Relaxed structures: LuSi2TaO8

One point defect at a time was put into LuSi2TaO8: O vacancy (site 1 of 2); Si vacancy (site 1 of 2). The perfect cell has 24 atoms. Its lattice was held, and the atoms relaxed.

A neutral O vacancy (site 1 of 2) in LuSi2TaO8 (I-4), 24-atom cell, relaxed in PBE (VASP):
23
Lattice="-2.3717 -2.3717 -5.301 2.3717 2.3717 -5.301 4.7435 -4.7435 0" pbc="T T T"
O 1.271 -0.686 -9.771
O 3.529 -4.057 -9.75
Ta 2.383 -4.743 -7.959
Ta 2.296 -0.044 -7.983
O 3.946 -3.608 -7.196
O 0.801 -1.112 -7.244
O 3.09 -5.854 -6.18
O 1.645 -3.582 -6.156
O 3.078 -1.123 -6.186
O 1.777 1.158 -6.239
Si -2.337 -2.352 -5.318
Si 2.376 -2.355 -5.295
Lu 0.046 0.024 -5.299
Lu 4.749 -0.022 -5.284
O 3.607 -3.078 -4.442
O 1.173 -1.644 -4.389
O 3.607 -5.544 -3.42
O 1.096 -3.942 -3.407
O 3.605 -0.842 -3.351
O 1.101 0.805 -3.375
Si 2.366 -4.725 -2.661
Si 2.26 -0.146 -2.497
O 3.153 -3.448 -1.914

A neutral Si vacancy (site 1 of 2) in LuSi2TaO8 (I-4), 24-atom cell, spin-polarized, relaxed in PBE (VASP):
23
Lattice="-2.3717 -2.3717 -5.301 2.3717 2.3717 -5.301 4.7435 -4.7435 0" pbc="T T T"
O 3.456 -4.006 -9.742
O 1.162 -0.588 -9.719
Ta 2.372 0 -7.849
O 3.819 -3.739 -7.182
O 0.774 -1.143 -7.157
O 2.953 -5.945 -6.226
O 1.791 -3.542 -6.226
O 3.114 -1.09 -6.13
O 1.629 1.09 -6.13
Lu 0.05 -4.667 -5.294
Si 2.493 -2.361 -5.304
Si 6.994 -2.383 -5.304
Lu -0.05 -0.076 -5.294
O 3.659 -3.11 -4.441
O 1.209 -1.784 -4.418
O 3.609 -0.768 -3.457
O 1.135 0.768 -3.457
O 3.721 -5.699 -3.403
O 1.022 -3.788 -3.403
Ta 4.743 -2.372 -2.733
Si 2.372 0 -2.664
O 3.297 -3.376 -1.881
O 1.598 -1.229 -1.856
